Computed properties of Ga3Sn (Cm)

The starting structure is that of Ga (Cmce), with 1/4 of the Ga replaced by Sn in one ordered arrangement.

The geometry is from PBEsol (our DFT code, 420 eV cutoff) under symmetry constraints. Values from the machine-learned potential MACE-MPA-0 and r2SCAN (our DFT code) follow a separate relaxation.

Computing times, on virtual CPUs of a shared Intel Xeon (Granite Rapids) server
Method | k-points | One run
PBEsol (our DFT code) | 8×8×8 | 2.2 min on 1 CPU
r2SCAN (our DFT code) | 8×8×8 | 2 min on 1 CPU
MACE-MPA-0 | n/a | under 1 s on 1 CPU
One run is the wall time to compute the 4-atom cell from scratch, at fixed geometry with those k-points, plus any analysis of its bands, orbitals and charges, which differs between methods.

The density of states is a broadened average over interpolated bands, and can be 20% or more from the value at the Fermi level itself. PBEsol: This metal's shear constants change too much with the k-mesh or smearing to give.

data_Ga3Sn
_symmetry_space_group_name_H-M 'Cm'
_symmetry_Int_Tables_number 8
_cell_length_a 7.612
_cell_length_b 5.101
_cell_length_c 4.477
_cell_angle_alpha 90
_cell_angle_beta 91.15
_cell_angle_gamma 90
loop_
_atom_site_label
_atom_site_fract_x
_atom_site_fract_y
_atom_site_fract_z
Ga1 0.6723 0 0.3788
Ga2 0.8353 0 0.8962
Ga3 0.1407 0 0.1121
Sn1 0.3516 0 0.613

Property | PBEsol | MACE-MPA-0 | r2SCAN
Formation energy (eV/atom) | 0.041 | 0.037 | 0.071
Volume per atom (Å³) | 21.73 | 22.89 | 22.07
Bulk modulus (GPa) | 53 | 42 | n/a
Density of states at E_F (states/eV per atom) | 0.28 | n/a | 0.24
Highest phonon at Γ (cm⁻¹) | 226 | 185 | n/a

It has no band gap in PBEsol, and the states at the Fermi level are mainly Ga p and Sn p. Local-orbital BLYP in the program SIESTA disagrees on the volume per atom, giving 26.51 Å³. Local-orbital PBEsol in the program CP2K has no result, as it failed a test of convergence.

At 0 K, PBEsol finds no imaginary vibration at the zone centre. In PBEsol it is unstable against its elements.